Relaxed structures: TaTi7Si7Ge

One point defect at a time was put into TaTi7Si7Ge: Si vacancy (site 1 of 7); Si vacancy (site 3 of 7). The perfect cell has 32 atoms. Its lattice was held, and the atoms relaxed.

TaTi7Si7Ge (Pm), relaxed in PBEsol:
{"group": "Pm", "cell": {"a": 4.235, "b": 3.606, "c": 15.136, "beta": 90.02}, "sites": [["Ge", "1a", 0.5523, 0, 0.3744], ["Si", "1a", 0.5486, 0, 0.1243], ["Si", "1a", 0.5493, 0, 0.8762], ["Si", "1a", 0.5531, 0, 0.6251], ["Si", "1b", 0.0487, 0.5, 0.8779], ["Si", "1b", 0.0488, 0.5, 0.1245], ["Si", "1b", 0.0523, 0.5, 0.3744], ["Si", "1b", 0.0536, 0.5, 0.6232], ["Ta", "1a", 0.0512, 0, 0.7511], ["Ti", "1a", 0.048, 0, 0.0002], ["Ti", "1a", 0.0501, 0, 0.2483], ["Ti", "1a", 0.0534, 0, 0.5005], ["Ti", "1b", 0.548, 0.5, 0.0009], ["Ti", "1b", 0.55, 0.5, 0.2467], ["Ti", "1b", 0.5512, 0.5, 0.75], ["Ti", "1b", 0.5534, 0.5, 0.5024]]}

A neutral Si vacancy (site 1 of 7) in TaTi7Si7Ge (Pm), 32-atom cell, relaxed in PBEsol:
31
Lattice="-4.2346 3.6058 -0.0012 4.2346 3.6058 0.0012 0.0094 -3.6058 -15.1364" pbc="T T T"
Si -0.199 -1.79 -13.323
Si -2.304 0 -13.309
Si 1.899 0 -13.316
Si -0.199 1.79 -13.323
Ta -0.211 0 -11.363
Ti -2.336 1.792 -11.366
Ti 1.899 1.814 -11.365
Ta -0.225 3.606 -11.397
Si -2.351 0 -9.462
Si 1.909 0 -9.466
Si -0.224 -1.812 -9.435
Si -0.224 1.812 -9.435
Ti -0.213 0 -7.571
Ti -2.338 1.793 -7.599
Ti 1.897 1.813 -7.598
Ti -0.226 3.606 -7.556
Si -0.213 1.802 -5.63
Ge -2.332 3.606 -5.627
Ge 1.905 3.606 -5.619
Si -0.213 5.409 -5.63
Ti -0.189 0 -3.731
Ti -2.325 1.786 -3.669
Ti 1.909 1.82 -3.668
Ti -0.23 3.606 -3.724
Si -0.203 1.795 -1.887
Si -2.335 3.606 -1.879
Si -0.203 5.416 -1.887
Ti 1.914 1.791 -0.056
Ti -0.187 3.606 -0.057
Ti 1.914 5.421 -0.056
Ti 4.016 3.606 -0.025

A neutral Si vacancy (site 3 of 7) in TaTi7Si7Ge (Pm), 32-atom cell, relaxed in PBEsol:
31
Lattice="-4.2346 3.6058 -0.0012 4.2346 3.6058 0.0012 0.0094 -3.6058 -15.1364" pbc="T T T"
Si -0.197 -1.803 -13.289
Si -2.315 0 -13.263
Si 1.919 -0.001 -13.262
Si -0.197 1.803 -13.285
Ta -0.2 0 -11.357
Ta -0.2 3.606 -11.357
Ti -2.315 1.803 -11.345
Ti 1.917 1.803 -11.347
Si -0.215 -1.803 -9.4
Si -2.329 -0.001 -9.429
Si 1.906 0.001 -9.428
Si -0.213 1.803 -9.382
Ti -2.334 1.803 -7.575
Ti 1.899 1.803 -7.572
Ti -0.217 -0.016 -7.536
Ti -0.217 3.621 -7.536
Ge -2.334 3.605 -5.667
Ge 1.9 3.606 -5.666
Si -0.217 5.409 -5.665
Ti -0.217 -0.019 -3.795
Ti -2.339 1.803 -3.764
Ti 1.904 1.803 -3.764
Ti -0.217 3.625 -3.795
Si -0.214 1.803 -1.94
Si -2.33 3.606 -1.913
Si 1.904 3.606 -1.912
Si -0.214 5.409 -1.918
Ti 1.911 1.803 -0.022
Ti -0.207 3.603 -0.018
Ti 4.028 3.609 -0.017
Ti 1.91 5.409 -0.022
